Relaxed structures: SnSe

One point defect at a time was put into SnSe: Sn-on-Se antisite; Sn vacancy; Li interstitial. The perfect cell has 32 atoms. Its lattice was held, and the atoms relaxed.

SnSe (Fm-3m), relaxed in LAK (VASP):
{"group": "Fm-3m", "cell": {"a": 6.17}, "sites": [["Se", "4b", 0, 0, 0.5], ["Sn", "4a", 0, 0, 0]]}

A neutral Sn-on-Se antisite in SnSe (Fm-3m), 32-atom cell, spin-polarized, relaxed in r2SCAN (VASP):
{"group": "Im-3m", "cell": {"a": 12.038}, "sites": [["Se", "6b", 0, 0, 0.5], ["Se", "24h", 0, 0.2506, 0.2506], ["Sn", "2a", 0, 0, 0], ["Sn", "8c", 0.25, 0.25, 0.25], ["Sn", "12d", 0, 0.25, 0.5], ["Sn", "12e", 0, 0, 0.2518]]}

A neutral Sn-on-Se antisite in SnSe (Fm-3m), 32-atom cell, spin-polarized, relaxed in LAK (VASP):
{"group": "Im-3m", "cell": {"a": 12.339}, "sites": [["Se", "6b", 0, 0, 0.5], ["Se", "24h", 0, 0.2508, 0.2508], ["Sn", "2a", 0, 0, 0], ["Sn", "8c", 0.25, 0.25, 0.25], ["Sn", "12d", 0, 0.25, 0.5], ["Sn", "12e", 0, 0, 0.2533]]}

A neutral Sn vacancy in SnSe (Fm-3m), 32-atom cell, relaxed in r2SCAN (VASP):
{"group": "Im-3m", "cell": {"a": 12.038}, "sites": [["Se", "8c", 0.25, 0.25, 0.25], ["Se", "12d", 0, 0.25, 0.5], ["Se", "12e", 0, 0, 0.2528], ["Sn", "6b", 0, 0, 0.5], ["Sn", "24h", 0, 0.2457, 0.2457]]}

A neutral Sn vacancy in SnSe (Fm-3m), 32-atom cell, relaxed in LAK (VASP):
{"group": "Im-3m", "cell": {"a": 12.339}, "sites": [["Se", "8c", 0.25, 0.25, 0.25], ["Se", "12d", 0, 0.25, 0.5], ["Se", "12e", 0, 0, 0.2548], ["Sn", "6b", 0, 0, 0.5], ["Sn", "24h", 0, 0.2449, 0.2449]]}

A neutral Li interstitial in SnSe (Fm-3m), 32-atom cell, relaxed in r2SCAN (VASP):
{"group": "I-43m", "cell": {"a": 12.038}, "sites": [["Li", "2a", 0, 0, 0], ["Se", "8c", 0.1283, 0.1283, 0.8717], ["Se", "24g", 0.1259, 0.3693, 0.6307], ["Sn", "8c", 0.1407, 0.1407, 0.1407], ["Sn", "24g", 0.1239, 0.1239, 0.6317]]}

A neutral Li interstitial in SnSe (Fm-3m), 32-atom cell, relaxed in PBEsol (VASP):
{"group": "I-43m", "cell": {"a": 11.901}, "sites": [["Li", "2a", 0, 0, 0], ["Se", "8c", 0.1258, 0.1258, 0.8742], ["Se", "24g", 0.123, 0.3713, 0.6287], ["Sn", "8c", 0.139, 0.139, 0.139], ["Sn", "24g", 0.123, 0.123, 0.6298]]}

A neutral Li interstitial in SnSe (Fm-3m), 32-atom cell, relaxed in LAK (VASP) (doubtful: the cells may differ in a second way, such as a distortion that only some of them made, so their differences needn't come from the stated change):
{"group": "I-43m", "cell": {"a": 12.339}, "sites": [["Li", "2a", 0, 0, 0], ["Se", "8c", 0.1205, 0.1205, 0.8795], ["Se", "24g", 0.1147, 0.3426, 0.6574], ["Sn", "8c", 0.1586, 0.1586, 0.1586], ["Sn", "24g", 0.1155, 0.1155, 0.6479]]}
